Relaxed structures from a DFT study of W on Hf's site in HfO2 (Pca21)

They can include metastable forms and reference structures, such as a clean host or a free molecule. Learned potentials proposed many of the starting structures, and made any amorphous part.

A periodic cell (Hf31O64W, charge +2), relaxed in r2SCAN:
96
Lattice="10.4923 0 0 5.2462 -10.0601 0 5.2462 0 -10.1175" pbc="T T T"
Hf 15.927 -8.888 -10.099
Hf 13.305 -6.194 -10.092
Hf 18.473 -6.19 -10.064
Hf 10.677 -3.881 -10.106
Hf 8.09 -1.218 -10.08
Hf 13.286 -1.193 -10.116
O 19.909 -9.825 -8.923
O 14.522 -4.843 -8.855
O 6.679 -0.147 -8.895
O 14.577 -9.888 -8.839
O 11.905 -5.23 -8.838
O 17.147 -5.201 -8.848
O 9.286 -4.846 -8.848
O 11.973 -0.153 -8.831
O 11.143 -7.93 -8.44
O 16.439 -7.859 -8.318
O 8.56 -7.184 -8.285
O 13.803 -7.204 -8.301
O 5.966 -2.842 -8.32
O 11.205 -2.847 -8.325
O 8.586 -2.165 -8.293
O 13.831 -2.136 -8.315
Hf 12.978 -8.899 -7.582
Hf 10.314 -6.195 -7.573
Hf 15.551 -6.196 -7.561
Hf 7.698 -3.849 -7.566
Hf 12.938 -3.838 -7.579
Hf 5.091 -1.185 -7.573
Hf 18.171 -8.839 -7.534
Hf 10.352 -1.176 -7.55
O 9.073 -9.874 -6.356
O 14.317 -9.863 -6.312
O 6.451 -5.21 -6.321
O 11.695 -5.204 -6.32
O 9.085 -4.846 -6.327
O 14.31 -4.839 -6.319
O 6.463 -0.182 -6.344
O 11.688 -0.167 -6.284
O 7.143 -7.875 -5.759
O 12.377 -7.859 -5.843
O 9.771 -7.215 -5.795
O 15.024 -7.202 -5.763
O 7.162 -2.853 -5.777
O 12.401 -2.836 -5.796
O 4.542 -2.163 -5.787
O 9.785 -2.171 -5.766
Hf 10.665 -8.889 -5.063
Hf 8.046 -6.195 -5.056
Hf 13.274 -6.203 -5.058
Hf 5.413 -3.841 -5.058
Hf 8.039 -1.172 -5.053
Hf 13.286 -1.169 -5.052
Hf 15.896 -8.876 -5.016
Hf 10.67 -3.854 -5.048
O 9.278 -9.86 -3.798
O 14.52 -9.881 -3.771
O 6.646 -5.227 -3.791
O 11.914 -5.218 -3.783
O 9.28 -4.845 -3.793
O 14.531 -4.834 -3.797
O 6.651 -0.187 -3.802
O 11.916 -0.198 -3.74
O 11.213 -7.875 -3.269
O 3.338 -2.186 -3.264
O 5.965 -7.886 -3.217
O 8.568 -7.203 -3.241
O 13.847 -7.213 -3.239
O 5.958 -2.865 -3.243
O 11.208 -2.863 -3.248
O 8.573 -2.174 -3.236
Hf 5.092 -6.174 -2.584
Hf 7.72 -8.88 -2.53
Hf 12.928 -8.876 -2.532
Hf 10.32 -6.2 -2.523
Hf 7.699 -3.861 -2.523
Hf 12.949 -3.863 -2.519
Hf 5.067 -1.183 -2.532
Hf 10.306 -1.202 -2.538
O 9.048 -9.91 -1.257
O 6.453 -5.278 -1.252
O 3.831 -4.958 -1.255
O 9.076 -4.845 -1.258
O 6.467 -0.195 -1.259
O 14.375 -9.808 -1.215
O 11.683 -5.21 -1.248
O 1.1 -0.105 -1.202
O 12.424 -7.869 -0.73
O 9.751 -7.239 -0.736
O 7.173 -2.88 -0.711
O 1.912 -2.835 -0.738
O 4.543 -2.218 -0.737
O 9.779 -2.16 -0.734
O 7.122 -7.968 -0.619
O 4.611 -7.385 -0.626
W 5.439 -8.898 -0.005
Hf 10.654 -3.841 0

A periodic cell (Hf31O64W, atomic moments summing to 1.9 μB), relaxed in r2SCAN:
96
Lattice="10.4923 0 0 5.2462 -10.0601 0 5.2462 0 -10.1175" pbc="T T T"
W 10.695 -8.915 -10.086
Hf 15.911 -8.891 -10.113
Hf 13.278 -6.208 -10.108
Hf 18.543 -6.225 -10.096
Hf 10.667 -3.854 -10.104
Hf 15.912 -3.861 -10.108
Hf 8.047 -1.18 -10.109
Hf 13.299 -1.163 -10.11
O 14.523 -9.874 -8.852
O 19.768 -9.847 -8.853
O 6.634 -0.198 -8.851
O 11.911 -5.213 -8.846
O 17.155 -5.216 -8.849
O 9.291 -4.84 -8.842
O 14.529 -4.844 -8.848
O 11.902 -0.19 -8.848
O 11.2 -7.882 -8.382
O 16.44 -7.886 -8.311
O 8.566 -7.187 -8.278
O 13.817 -7.208 -8.307
O 5.948 -2.859 -8.3
O 11.197 -2.856 -8.298
O 8.57 -2.17 -8.301
O 13.822 -2.162 -8.305
Hf 12.945 -8.893 -7.587
Hf 18.189 -8.884 -7.583
Hf 10.318 -6.201 -7.583
Hf 15.567 -6.203 -7.582
Hf 7.694 -3.858 -7.577
Hf 12.944 -3.851 -7.577
Hf 5.07 -1.168 -7.582
Hf 10.32 -1.173 -7.577
O 9.069 -9.879 -6.323
O 14.315 -9.874 -6.323
O 6.447 -5.216 -6.318
O 11.695 -5.21 -6.321
O 9.076 -4.846 -6.318
O 14.318 -4.845 -6.316
O 6.451 -0.183 -6.323
O 11.695 -0.185 -6.315
O 7.161 -7.885 -5.779
O 12.395 -7.872 -5.812
O 9.788 -7.209 -5.783
O 15.026 -7.209 -5.786
O 7.165 -2.859 -5.77
O 12.41 -2.853 -5.774
O 4.541 -2.176 -5.773
O 9.788 -2.172 -5.773
Hf 15.911 -8.882 -5.05
Hf 13.29 -6.205 -5.051
Hf 10.664 -8.889 -5.048
Hf 8.04 -6.205 -5.05
Hf 5.42 -3.858 -5.042
Hf 10.665 -3.854 -5.046
Hf 8.042 -1.177 -5.048
Hf 13.291 -1.176 -5.044
O 9.292 -9.877 -3.793
O 14.537 -9.876 -3.791
O 6.673 -5.213 -3.786
O 11.917 -5.215 -3.793
O 14.542 -4.853 -3.782
O 9.294 -4.846 -3.788
O 6.671 -0.18 -3.793
O 11.912 -0.189 -3.776
O 5.965 -7.874 -3.274
O 11.211 -7.882 -3.254
O 8.585 -7.209 -3.252
O 13.828 -7.213 -3.254
O 5.96 -2.852 -3.244
O 11.206 -2.855 -3.241
O 3.337 -2.181 -3.244
O 8.583 -2.17 -3.239
Hf 7.689 -8.878 -2.515
Hf 12.958 -8.886 -2.514
Hf 5.082 -6.222 -2.503
Hf 10.325 -6.205 -2.519
Hf 7.702 -3.853 -2.517
Hf 12.948 -3.864 -2.515
Hf 5.079 -1.172 -2.523
Hf 10.327 -1.168 -2.514
O 9.08 -9.879 -1.264
O 14.354 -9.858 -1.254
O 6.453 -5.21 -1.257
O 11.697 -5.219 -1.261
O 3.831 -4.866 -1.252
O 9.074 -4.849 -1.258
O 6.467 -0.191 -1.265
O 1.217 -0.184 -1.238
O 7.139 -7.879 -0.738
O 12.398 -7.888 -0.717
O 4.534 -7.233 -0.7
O 9.771 -7.214 -0.723
O 1.919 -2.86 -0.715
O 7.165 -2.853 -0.709
O 4.538 -2.178 -0.718
O 9.785 -2.178 -0.717

A periodic cell (Hf31O64W, charge -2, atomic moments summing to 1.9 μB), relaxed in r2SCAN:
96
Lattice="10.4923 0 0 5.2462 -10.0601 0 5.2462 0 -10.1175" pbc="T T T"
Hf 13.26 -6.263 -10.07
Hf 18.588 -6.245 -10.098
Hf 15.916 -3.876 -10.106
Hf 10.65 -3.837 -10.11
W 11.116 -8.751 -9.856
O 14.548 -9.903 -8.904
O 19.837 -9.856 -8.907
O 17.162 -5.237 -8.85
O 11.927 -0.186 -8.875
O 11.886 -5.252 -8.82
O 9.278 -4.814 -8.839
O 14.525 -4.83 -8.84
O 6.637 -0.349 -8.793
O 16.441 -7.903 -8.297
O 8.55 -7.157 -8.257
O 5.938 -2.904 -8.281
O 11.22 -2.865 -8.308
O 8.589 -2.188 -8.318
O 13.827 -2.173 -8.279
O 13.83 -7.145 -8.239
O 11.052 -7.956 -7.909
Hf 12.9 -8.861 -7.642
Hf 18.238 -8.897 -7.63
Hf 15.586 -6.198 -7.58
Hf 12.953 -3.873 -7.574
Hf 7.692 -3.85 -7.587
Hf 5.073 -1.165 -7.606
Hf 10.323 -1.177 -7.61
Hf 10.291 -6.154 -7.522
O 9.1 -9.874 -6.352
O 14.352 -9.887 -6.387
O 11.74 -0.213 -6.367
O 6.456 -5.224 -6.302
O 11.709 -5.208 -6.289
O 9.068 -4.831 -6.3
O 14.336 -4.836 -6.298
O 6.475 -0.201 -6.308
O 7.199 -7.909 -5.806
O 15.055 -7.2 -5.783
O 7.173 -2.862 -5.773
O 12.422 -2.866 -5.77
O 4.551 -2.18 -5.76
O 9.805 -2.179 -5.802
O 12.463 -7.903 -5.674
O 9.796 -7.153 -5.689
Hf 10.694 -8.866 -5.08
Hf 15.915 -8.91 -5.131
Hf 8.054 -1.159 -5.084
Hf 13.306 -1.182 -5.08
Hf 8.036 -6.217 -5.035
Hf 13.328 -6.209 -5.008
Hf 5.43 -3.864 -5.023
Hf 10.672 -3.84 -5.018
O 14.54 -9.867 -3.859
O 9.289 -9.881 -3.84
O 6.705 -5.203 -3.763
O 11.935 -5.216 -3.772
O 9.312 -4.851 -3.775
O 14.582 -4.875 -3.756
O 6.665 -0.2 -3.797
O 11.892 -0.222 -3.837
O 5.948 -7.887 -3.383
O 8.589 -7.214 -3.267
O 3.327 -2.182 -3.258
O 8.598 -2.201 -3.305
O 11.178 -7.899 -3.224
O 13.839 -7.201 -3.184
O 11.201 -2.862 -3.227
O 5.959 -2.845 -3.239
Hf 7.669 -8.903 -2.608
Hf 12.94 -8.905 -2.534
Hf 10.312 -6.213 -2.511
Hf 12.955 -3.861 -2.498
Hf 7.715 -3.844 -2.501
Hf 5.07 -1.16 -2.545
Hf 10.305 -1.139 -2.503
Hf 5.135 -6.289 -2.437
O 14.163 -10.053 -1.415
O 9.045 -9.847 -1.308
O 11.696 -5.225 -1.259
O 6.379 -0.172 -1.269
O 1.209 -0.145 -1.281
O 6.438 -5.143 -1.24
O 3.826 -4.859 -1.244
O 9.059 -4.87 -1.249
O 7.129 -7.704 -1.043
O 12.431 -7.904 -0.705
O 9.785 -7.203 -0.679
O 1.918 -2.855 -0.713
O 7.16 -2.824 -0.716
O 4.522 -2.17 -0.741
O 9.796 -2.215 -0.722
O 4.622 -7.191 -0.625
Hf 10.662 -8.889 -0.005
Hf 8.07 -1.153 0
Hf 2.778 -1.129 -0.021

A periodic cell (Hf31O64W, charge -4), relaxed in r2SCAN:
96
Lattice="10.4923 0 0 5.2462 -10.0601 0 5.2462 0 -10.1175" pbc="T T T"
Hf 18.929 -6.477 -9.949
Hf 13.102 -6.377 -9.942
W 10.873 -8.333 -9.675
O 14.479 -9.858 -8.909
O 19.687 -9.758 -8.867
O 17.167 -5.239 -8.916
O 6.569 -0.171 -8.87
O 11.849 -0.2 -8.889
O 11.935 -5.073 -8.837
O 9.299 -4.817 -8.835
O 14.538 -4.822 -8.826
O 16.39 -7.928 -8.273
O 5.947 -2.846 -8.288
O 11.206 -2.81 -8.312
O 8.553 -2.163 -8.323
O 13.836 -2.12 -8.313
O 13.79 -7.104 -8.099
O 8.409 -7.059 -7.904
Hf 12.9 -8.863 -7.589
Hf 18.166 -8.923 -7.578
O 10.96 -8.183 -7.614
Hf 10.348 -6.241 -7.561
Hf 15.615 -6.168 -7.612
Hf 7.695 -3.885 -7.644
Hf 12.984 -3.817 -7.589
Hf 10.281 -1.161 -7.631
Hf 5.075 -1.088 -7.648
O 14.352 -9.879 -6.371
O 11.721 -0.215 -6.384
O 9.092 -9.875 -6.327
O 6.485 -5.216 -6.346
O 11.764 -5.23 -6.339
O 9.116 -4.81 -6.325
O 14.377 -4.793 -6.324
O 6.506 -0.272 -6.306
O 15.095 -7.152 -5.763
O 7.19 -2.886 -5.781
O 12.418 -2.862 -5.781
O 4.549 -2.163 -5.791
O 9.808 -2.169 -5.798
O 7.194 -7.952 -5.73
O 12.506 -7.945 -5.615
O 9.855 -7.107 -5.573
Hf 10.706 -8.87 -5.092
Hf 15.9 -8.898 -5.119
Hf 8.063 -6.226 -5.086
Hf 13.321 -6.182 -5.074
Hf 5.44 -3.828 -5.076
Hf 8.057 -1.187 -5.069
Hf 13.302 -1.19 -5.057
Hf 10.673 -3.872 -5.049
O 11.878 -0.199 -3.883
O 9.301 -9.889 -3.839
O 14.535 -9.872 -3.845
O 6.684 -5.207 -3.817
O 11.924 -5.215 -3.832
O 9.283 -4.842 -3.785
O 14.54 -4.817 -3.803
O 6.675 -0.178 -3.795
O 5.928 -7.891 -3.389
O 8.526 -7.21 -3.257
O 13.802 -7.176 -3.28
O 11.192 -2.85 -3.267
O 5.933 -2.838 -3.27
O 8.567 -2.219 -3.297
O 11.156 -7.912 -3.158
O 3.303 -2.18 -3.248
Hf 7.621 -8.913 -2.586
Hf 5.104 -6.217 -2.605
Hf 12.953 -8.862 -2.534
Hf 10.227 -6.22 -2.489
Hf 7.698 -3.875 -2.499
Hf 12.91 -3.902 -2.472
Hf 5.057 -1.159 -2.54
Hf 10.306 -1.156 -2.498
O 14.163 -10.053 -1.412
O 11.529 -5.107 -1.385
O 1.3 -0.312 -1.378
O 9.061 -9.838 -1.305
O 6.347 -5.159 -1.282
O 6.382 -0.157 -1.278
O 3.788 -4.936 -1.235
O 8.954 -4.891 -1.243
O 7.067 -7.806 -0.996
O 4.596 -7.384 -1.018
O 1.923 -2.886 -0.683
O 7.123 -2.804 -0.745
O 4.495 -2.165 -0.749
O 9.772 -2.214 -0.721
O 12.456 -7.902 -0.634
O 9.727 -7.21 -0.637
Hf 2.711 -1.113 -0.055
Hf 10.64 -8.882 -0.015
Hf 10.637 -3.906 -0.003
Hf 5.391 -3.831 -0.003
Hf 8.032 -1.133 -0.021

A periodic cell (Hf31O64W, charge -3, atomic moments summing to 1 μB), relaxed in r2SCAN:
96
Lattice="10.4923 0 0 5.2462 -10.0601 0 5.2462 0 -10.1175" pbc="T T T"
Hf 15.875 -3.892 -10.116
Hf 10.645 -3.827 -10.114
Hf 13.088 -6.398 -9.925
W 10.964 -8.397 -9.667
O 14.504 -9.865 -8.903
O 19.767 -9.773 -8.903
O 17.144 -5.215 -8.853
O 9.268 -4.816 -8.883
O 6.617 -0.176 -8.867
O 11.886 -0.17 -8.898
O 11.907 -5.109 -8.792
O 14.521 -4.828 -8.822
O 16.399 -7.891 -8.299
O 8.521 -7.145 -8.262
O 5.94 -2.845 -8.297
O 11.21 -2.813 -8.317
O 8.556 -2.157 -8.317
O 13.827 -2.12 -8.298
O 13.771 -7.102 -8.072
Hf 12.914 -8.881 -7.569
Hf 18.203 -8.889 -7.642
O 10.984 -8.187 -7.599
Hf 10.353 -6.247 -7.611
Hf 15.582 -6.172 -7.568
Hf 7.698 -3.848 -7.601
Hf 12.978 -3.823 -7.571
Hf 10.303 -1.157 -7.628
Hf 5.085 -1.1 -7.648
O 9.091 -9.872 -6.359
O 14.367 -9.886 -6.367
O 11.733 -0.207 -6.397
O 6.464 -5.214 -6.311
O 11.734 -5.247 -6.307
O 9.093 -4.842 -6.35
O 14.35 -4.805 -6.297
O 6.514 -0.282 -6.305
O 7.19 -7.903 -5.814
O 7.189 -2.891 -5.763
O 12.411 -2.87 -5.767
O 4.552 -2.17 -5.792
O 9.803 -2.188 -5.81
O 15.073 -7.168 -5.748
O 9.798 -7.134 -5.652
O 12.508 -7.961 -5.586
Hf 10.69 -8.864 -5.118
Hf 15.914 -8.905 -5.128
Hf 8.046 -6.211 -5.054
Hf 10.664 -3.882 -5.051
Hf 8.062 -1.186 -5.063
Hf 13.307 -1.177 -5.097
Hf 13.313 -6.196 -5.032
Hf 5.428 -3.843 -5.039
O 9.287 -9.885 -3.853
O 14.536 -9.876 -3.856
O 11.885 -0.199 -3.898
O 6.683 -5.209 -3.769
O 11.914 -5.217 -3.784
O 9.291 -4.867 -3.799
O 14.555 -4.858 -3.781
O 6.66 -0.2 -3.8
O 5.927 -7.897 -3.378
O 3.313 -2.18 -3.274
O 8.576 -2.223 -3.291
O 11.139 -7.91 -3.202
O 8.54 -7.215 -3.244
O 13.806 -7.181 -3.211
O 11.18 -2.869 -3.239
O 5.936 -2.846 -3.244
Hf 7.632 -8.938 -2.596
Hf 5.065 -1.153 -2.553
Hf 12.927 -8.884 -2.547
Hf 5.101 -6.262 -2.5
Hf 10.245 -6.227 -2.481
Hf 7.709 -3.872 -2.485
Hf 12.925 -3.857 -2.515
Hf 10.306 -1.147 -2.499
O 14.176 -10.025 -1.415
O 1.326 -0.334 -1.393
O 9.065 -9.833 -1.305
O 11.68 -5.256 -1.258
O 3.81 -4.846 -1.274
O 9.074 -4.825 -1.266
O 6.386 -0.171 -1.282
O 6.4 -5.181 -1.227
O 7.014 -7.809 -1.008
O 4.502 -7.237 -0.774
O 12.38 -7.887 -0.71
O 1.917 -2.911 -0.691
O 7.146 -2.812 -0.73
O 4.503 -2.157 -0.745
O 9.79 -2.188 -0.703
O 9.682 -7.21 -0.637
Hf 2.733 -1.133 -0.056
Hf 10.633 -8.884 -0.026
Hf 13.307 -6.208 -0.008
Hf 8.054 -1.127 -0.022

A periodic cell (Hf31O64W, charge -1, atomic moments summing to 2.8 μB), relaxed in r2SCAN:
96
Lattice="10.4923 0 0 5.2462 -10.0601 0 5.2462 0 -10.1175" pbc="T T T"
Hf 15.903 -8.879 -10.116
Hf 18.575 -6.239 -10.106
Hf 10.664 -3.855 -10.116
Hf 15.927 -3.867 -10.113
Hf 13.294 -1.168 -10.116
W 10.896 -8.813 -9.926
O 14.535 -9.88 -8.868
O 19.803 -9.868 -8.884
O 17.163 -5.23 -8.852
O 11.915 -0.186 -8.859
O 11.907 -5.23 -8.841
O 9.287 -4.824 -8.846
O 14.535 -4.837 -8.847
O 6.681 -0.242 -8.798
O 16.448 -7.894 -8.3
O 8.57 -7.177 -8.274
O 13.821 -7.205 -8.318
O 5.955 -2.871 -8.3
O 11.215 -2.858 -8.316
O 8.586 -2.178 -8.312
O 13.829 -2.171 -8.283
O 11.165 -7.895 -8.072
Hf 12.957 -8.881 -7.558
Hf 18.219 -8.892 -7.61
Hf 15.579 -6.205 -7.587
Hf 7.696 -3.856 -7.587
Hf 12.95 -3.857 -7.572
Hf 5.077 -1.164 -7.598
Hf 10.329 -1.177 -7.598
Hf 10.304 -6.163 -7.543
O 9.091 -9.872 -6.336
O 14.342 -9.883 -6.343
O 6.45 -5.223 -6.319
O 11.704 -5.206 -6.303
O 9.068 -4.839 -6.309
O 14.328 -4.846 -6.315
O 6.466 -0.198 -6.305
O 11.719 -0.198 -6.34
O 7.185 -7.897 -5.789
O 15.04 -7.212 -5.795
O 7.168 -2.863 -5.779
O 12.417 -2.857 -5.771
O 4.546 -2.175 -5.771
O 9.798 -2.178 -5.799
O 12.45 -7.907 -5.715
O 9.798 -7.18 -5.725
Hf 10.677 -8.88 -5.058
Hf 15.926 -8.897 -5.078
Hf 8.051 -1.179 -5.059
Hf 13.298 -1.172 -5.061
Hf 8.041 -6.215 -5.037
Hf 13.308 -6.205 -5.029
Hf 5.426 -3.858 -5.044
Hf 10.667 -3.84 -5.025
O 9.289 -9.875 -3.808
O 14.545 -9.87 -3.832
O 6.683 -5.205 -3.788
O 11.927 -5.215 -3.787
O 9.303 -4.855 -3.788
O 14.554 -4.858 -3.781
O 6.667 -0.201 -3.787
O 11.907 -0.195 -3.809
O 5.964 -7.877 -3.3
O 3.33 -2.178 -3.254
O 8.595 -2.204 -3.297
O 11.189 -7.895 -3.242
O 8.577 -7.205 -3.237
O 13.829 -7.206 -3.229
O 5.955 -2.851 -3.247
O 11.202 -2.858 -3.232
Hf 7.679 -8.894 -2.537
Hf 12.947 -8.904 -2.521
Hf 5.09 -6.244 -2.482
Hf 10.331 -6.21 -2.524
Hf 12.951 -3.859 -2.514
Hf 7.708 -3.849 -2.53
Hf 5.072 -1.167 -2.529
Hf 10.31 -1.145 -2.494
O 14.175 -10.039 -1.382
O 9.057 -9.87 -1.274
O 6.463 -5.196 -1.259
O 11.711 -5.223 -1.267
O 3.838 -4.854 -1.256
O 9.085 -4.837 -1.266
O 1.215 -0.192 -1.273
O 6.384 -0.174 -1.258
O 7.217 -7.826 -0.787
O 12.422 -7.901 -0.709
O 4.576 -7.207 -0.697
O 9.811 -7.183 -0.709
O 1.928 -2.867 -0.712
O 7.16 -2.847 -0.731
O 4.53 -2.181 -0.726
O 9.795 -2.206 -0.709
Hf 8.054 -6.176 -0.002
Hf 2.789 -1.166 -0.011

A periodic cell (Hf31O64W, charge +1, atomic moments summing to 1 μB), relaxed in r2SCAN:
96
Lattice="10.4923 0 0 5.2462 -10.0601 0 5.2462 0 -10.1175" pbc="T T T"
W 10.695 -8.879 -10.113
Hf 15.918 -8.887 -10.106
Hf 13.294 -6.192 -10.105
Hf 18.518 -6.212 -10.092
Hf 10.677 -3.862 -10.106
Hf 15.911 -3.848 -10.114
Hf 8.067 -1.196 -10.093
Hf 13.305 -1.165 -10.11
O 19.833 -9.816 -8.866
O 17.154 -5.211 -8.855
O 14.525 -4.844 -8.854
O 6.649 -0.178 -8.877
O 14.548 -9.881 -8.842
O 11.906 -5.228 -8.841
O 9.292 -4.841 -8.848
O 11.938 -0.172 -8.84
O 11.146 -7.935 -8.418
O 16.438 -7.874 -8.315
O 8.563 -7.184 -8.29
O 13.798 -7.209 -8.313
O 5.955 -2.851 -8.313
O 11.199 -2.852 -8.311
O 8.576 -2.168 -8.303
O 13.823 -2.149 -8.312
Hf 12.962 -8.902 -7.585
Hf 18.186 -8.864 -7.563
Hf 10.311 -6.197 -7.579
Hf 15.558 -6.202 -7.576
Hf 7.693 -3.855 -7.576
Hf 12.94 -3.844 -7.58
Hf 5.076 -1.172 -7.585
Hf 10.336 -1.175 -7.564
O 9.07 -9.878 -6.329
O 14.312 -9.87 -6.315
O 6.446 -5.215 -6.323
O 11.692 -5.207 -6.322
O 9.079 -4.848 -6.327
O 14.313 -4.842 -6.321
O 6.455 -0.184 -6.335
O 11.691 -0.176 -6.3
O 7.155 -7.88 -5.769
O 12.382 -7.862 -5.84
O 9.777 -7.212 -5.793
O 15.023 -7.209 -5.783
O 7.167 -2.858 -5.775
O 12.406 -2.845 -5.789
O 4.543 -2.171 -5.783
O 9.785 -2.172 -5.774
Hf 10.666 -8.886 -5.058
Hf 8.041 -6.2 -5.053
Hf 13.282 -6.204 -5.059
Hf 5.416 -3.849 -5.051
Hf 15.906 -8.877 -5.035
Hf 10.668 -3.852 -5.05
Hf 8.041 -1.177 -5.047
Hf 13.291 -1.176 -5.049
O 9.288 -9.864 -3.79
O 14.533 -9.877 -3.775
O 6.658 -5.221 -3.788
O 11.915 -5.214 -3.792
O 9.286 -4.841 -3.792
O 14.536 -4.843 -3.79
O 6.665 -0.179 -3.797
O 11.921 -0.195 -3.757
O 11.211 -7.874 -3.267
O 13.833 -7.211 -3.262
O 11.207 -2.854 -3.25
O 3.34 -2.181 -3.255
O 5.964 -7.882 -3.247
O 8.573 -7.198 -3.242
O 5.96 -2.854 -3.246
O 8.578 -2.167 -3.233
Hf 7.71 -8.881 -2.529
Hf 12.943 -8.873 -2.522
Hf 5.084 -6.201 -2.541
Hf 10.322 -6.2 -2.523
Hf 7.698 -3.853 -2.519
Hf 12.949 -3.861 -2.523
Hf 5.076 -1.176 -2.525
Hf 10.318 -1.183 -2.521
O 9.062 -9.893 -1.259
O 6.459 -5.236 -1.257
O 11.693 -5.211 -1.258
O 3.832 -4.901 -1.255
O 9.08 -4.839 -1.259
O 6.47 -0.19 -1.261
O 14.372 -9.805 -1.22
O 1.153 -0.109 -1.228
O 7.113 -7.922 -0.674
O 12.393 -7.871 -0.729
O 4.552 -7.31 -0.707
O 9.752 -7.227 -0.733
O 7.175 -2.857 -0.707
O 1.914 -2.836 -0.738
O 4.543 -2.194 -0.726
O 9.79 -2.16 -0.724

A periodic cell (Hf31O64W, charge -3, atomic moments summing to 1 μB), relaxed in r2SCAN:
96
Lattice="10.4923 0 0 5.2462 -10.0601 0 5.2462 0 -10.1175" pbc="T T T"
Hf 10.64 -3.811 -10.11
Hf 13.091 -6.41 -9.931
W 11.117 -8.561 -9.798
O 14.527 -9.882 -8.903
O 19.791 -9.825 -8.907
O 17.152 -5.213 -8.857
O 9.273 -4.818 -8.877
O 11.903 -0.165 -8.889
O 11.892 -5.138 -8.788
O 14.522 -4.825 -8.824
O 6.633 -0.254 -8.821
O 16.419 -7.885 -8.307
O 8.554 -7.152 -8.285
O 5.943 -2.865 -8.292
O 11.218 -2.822 -8.311
O 8.573 -2.171 -8.334
O 13.829 -2.143 -8.286
O 13.789 -7.106 -8.085
O 11.014 -8.104 -7.744
Hf 12.92 -8.875 -7.584
Hf 18.234 -8.889 -7.648
Hf 10.342 -6.209 -7.589
Hf 15.585 -6.174 -7.574
Hf 7.698 -3.843 -7.602
Hf 12.978 -3.843 -7.571
Hf 10.316 -1.163 -7.62
Hf 5.079 -1.124 -7.63
O 9.1 -9.868 -6.359
O 14.367 -9.891 -6.372
O 11.745 -0.214 -6.386
O 6.471 -5.217 -6.31
O 11.733 -5.236 -6.298
O 9.097 -4.841 -6.348
O 14.355 -4.808 -6.292
O 6.499 -0.245 -6.298
O 7.205 -7.905 -5.826
O 15.075 -7.179 -5.764
O 7.191 -2.878 -5.771
O 12.419 -2.869 -5.764
O 4.556 -2.174 -5.775
O 9.804 -2.187 -5.811
O 9.805 -7.142 -5.692
O 12.492 -7.935 -5.612
Hf 10.697 -8.856 -5.101
Hf 15.917 -8.904 -5.143
Hf 8.05 -6.209 -5.06
Hf 8.061 -1.176 -5.062
Hf 13.313 -1.181 -5.096
Hf 13.332 -6.198 -5.021
Hf 5.436 -3.853 -5.026
Hf 10.672 -3.864 -5.038
O 9.295 -9.883 -3.855
O 14.548 -9.873 -3.859
O 11.892 -0.224 -3.862
O 6.711 -5.2 -3.767
O 11.931 -5.207 -3.781
O 9.306 -4.865 -3.804
O 14.581 -4.869 -3.768
O 6.667 -0.193 -3.793
O 5.934 -7.889 -3.422
O 8.572 -7.22 -3.287
O 3.318 -2.177 -3.27
O 8.586 -2.21 -3.29
O 11.149 -7.894 -3.213
O 13.821 -7.188 -3.207
O 11.182 -2.856 -3.237
O 5.947 -2.834 -3.248
Hf 7.65 -8.915 -2.634
Hf 12.923 -8.877 -2.542
Hf 5.13 -6.292 -2.458
Hf 10.257 -6.212 -2.483
Hf 7.712 -3.858 -2.479
Hf 12.936 -3.853 -2.514
Hf 5.067 -1.154 -2.55
Hf 10.303 -1.133 -2.489
O 14.144 -10.038 -1.425
O 9.024 -9.837 -1.317
O 11.684 -5.233 -1.26
O 3.802 -4.83 -1.263
O 9.083 -4.817 -1.274
O 6.359 -0.154 -1.276
O 1.212 -0.137 -1.296
O 6.392 -5.131 -1.23
O 7.023 -7.687 -1.14
O 12.379 -7.881 -0.717
O 4.515 -7.215 -0.736
O 9.691 -7.212 -0.658
O 1.896 -2.843 -0.728
O 7.147 -2.799 -0.726
O 9.794 -2.182 -0.7
O 4.504 -2.149 -0.746
Hf 10.634 -8.872 -0.017
Hf 13.32 -6.216 -0.011
Hf 10.626 -3.889 0.001
Hf 2.744 -1.116 -0.042
Hf 8.058 -1.13 -0.007
